Relaxed structures: SrCo2N2

In SrCo2N2, a fraction x of the Sr atoms was replaced by Ca. Every composition used one cell of 10 atoms with 2 of these sites, and the atoms and the lattice relaxed.

SrCo2N2 (I4/mcm), relaxed in PBEsol (our DFT code):
{"group": "I4/mcm", "cell": {"a": 5.983, "c": 8.225}, "sites": [["Co", "8h", 0.1327, 0.3673, 0], ["N", "8h", 0.1638, 0.3362, 0.5], ["Sr", "4a", 0, 0, 0.25]]}

SrCo2N2 (I4/mcm), relaxed in vdW-DF3-opt1 (Quantum ESPRESSO):
{"group": "I4/mcm", "cell": {"a": 6.002, "c": 8.172}, "sites": [["Co", "8h", 0.1328, 0.3673, 0], ["N", "8h", 0.164, 0.336, 0.5], ["Sr", "4a", 0, 0, 0.25]]}

SrCo2N2 (I4/mcm), relaxed in r2SCAN+rVV10 (our DFT code):
{"group": "I4/mcm", "cell": {"a": 5.992, "c": 8.208}, "sites": [["Co", "8h", 0.1325, 0.3675, 0], ["N", "8h", 0.1641, 0.3359, 0.5], ["Sr", "4a", 0, 0, 0.25]]}

SrCo2N2 (I4/mcm), relaxed in HSE06 (our DFT code):
{"group": "I4/mcm", "cell": {"a": 5.968, "c": 8.298}, "sites": [["Co", "8h", 0.1324, 0.3676, 0], ["N", "8h", 0.1636, 0.3364, 0.5], ["Sr", "4a", 0, 0, 0.25]]}

SrCo2N2 (I4/mcm), relaxed in HSEsol (our DFT code):
{"group": "I4/mcm", "cell": {"a": 5.926, "c": 8.172}, "sites": [["Co", "8h", 0.1323, 0.3677, 0], ["N", "8h", 0.1636, 0.3364, 0.5], ["Sr", "4a", 0, 0, 0.25]]}

SrCo2N2 (I4/mcm), relaxed in WC (SIESTA):
{"group": "I4/mcm", "cell": {"a": 5.998, "c": 8.096}, "sites": [["Co", "8h", 0.1326, 0.3674, 0], ["N", "8h", 0.1641, 0.3359, 0.5], ["Sr", "4a", 0, 0, 0.25]]}

SrCaCo4N4 (I422), unstable to distortion according to a learned potential, relaxed in PBEsol (our DFT code):
{"group": "I422", "cell": {"a": 5.97, "c": 7.946}, "sites": [["Ca", "2b", 0, 0, 0.5], ["Co", "8j", 0.1329, 0.3671, 0.75], ["N", "8j", 0.1637, 0.3363, 0.25], ["Sr", "2a", 0, 0, 0]]}

SrCaCo4N4 (I422), unstable to distortion according to a learned potential, relaxed in vdW-DF3-opt1 (Quantum ESPRESSO):
{"group": "I422", "cell": {"a": 5.988, "c": 7.887}, "sites": [["Ca", "2b", 0, 0, 0.5], ["Co", "8j", 0.133, 0.367, 0.75], ["N", "8j", 0.1639, 0.3361, 0.25], ["Sr", "2a", 0, 0, 0]]}

SrCaCo4N4 (I422), unstable to distortion according to a learned potential, relaxed in r2SCAN+rVV10 (our DFT code):
{"group": "I422", "cell": {"a": 5.979, "c": 7.919}, "sites": [["Ca", "2b", 0, 0, 0.5], ["Co", "8j", 0.1328, 0.3672, 0.75], ["N", "8j", 0.164, 0.336, 0.25], ["Sr", "2a", 0, 0, 0]]}

SrCaCo4N4 (I422), unstable to distortion according to a learned potential, relaxed in HSE06 (our DFT code):
{"group": "I422", "cell": {"a": 5.955, "c": 8.013}, "sites": [["Ca", "2b", 0, 0, 0.5], ["Co", "8j", 0.1327, 0.3673, 0.75], ["N", "8j", 0.1635, 0.3365, 0.25], ["Sr", "2a", 0, 0, 0]]}

SrCaCo4N4 (I422), unstable to distortion according to a learned potential, relaxed in HSEsol (our DFT code):
{"group": "I422", "cell": {"a": 5.914, "c": 7.892}, "sites": [["Ca", "2b", 0, 0, 0.5], ["Co", "8j", 0.1327, 0.3673, 0.75], ["N", "8j", 0.1635, 0.3365, 0.25], ["Sr", "2a", 0, 0, 0]]}

SrCaCo4N4 (I422), unstable to distortion according to a learned potential, relaxed in WC (SIESTA):
{"group": "I422", "cell": {"a": 5.986, "c": 7.846}, "sites": [["Ca", "2b", 0, 0, 0.5], ["Co", "8j", 0.1329, 0.3671, 0.75], ["N", "8j", 0.164, 0.3361, 0.25], ["Sr", "2a", 0, 0, 0]]}

CaCo2N2 (I4/mcm), unstable to distortion according to a learned potential, relaxed in PBEsol (our DFT code):
{"group": "I4/mcm", "cell": {"a": 5.956, "c": 7.624}, "sites": [["Ca", "4a", 0, 0, 0.25], ["Co", "8h", 0.1332, 0.3668, 0], ["N", "8h", 0.1636, 0.3364, 0.5]]}

CaCo2N2 (I4/mcm), unstable to distortion according to a learned potential, relaxed in r2SCAN+rVV10 (our DFT code):
{"group": "I4/mcm", "cell": {"a": 5.963, "c": 7.591}, "sites": [["Ca", "4a", 0, 0, 0.25], ["Co", "8h", 0.1331, 0.3669, 0], ["N", "8h", 0.164, 0.336, 0.5]]}

CaCo2N2 (I4/mcm), unstable to distortion according to a learned potential, relaxed in HSE06 (our DFT code):
{"group": "I4/mcm", "cell": {"a": 5.941, "c": 7.688}, "sites": [["Ca", "4a", 0, 0, 0.25], ["Co", "8h", 0.133, 0.367, 0], ["N", "8h", 0.1636, 0.3365, 0.5]]}

CaCo2N2 (I4/mcm), unstable to distortion according to a learned potential, relaxed in HSEsol (our DFT code):
{"group": "I4/mcm", "cell": {"a": 5.901, "c": 7.57}, "sites": [["Ca", "4a", 0, 0, 0.25], ["Co", "8h", 0.1329, 0.3671, 0], ["N", "8h", 0.1635, 0.3365, 0.5]]}

CaCo2N2 (I4/mcm), unstable to distortion according to a learned potential, relaxed in WC (SIESTA):
{"group": "I4/mcm", "cell": {"a": 5.972, "c": 7.558}, "sites": [["Ca", "4a", 0, 0, 0.25], ["Co", "8h", 0.1332, 0.3668, 0], ["N", "8h", 0.1639, 0.3361, 0.5]]}
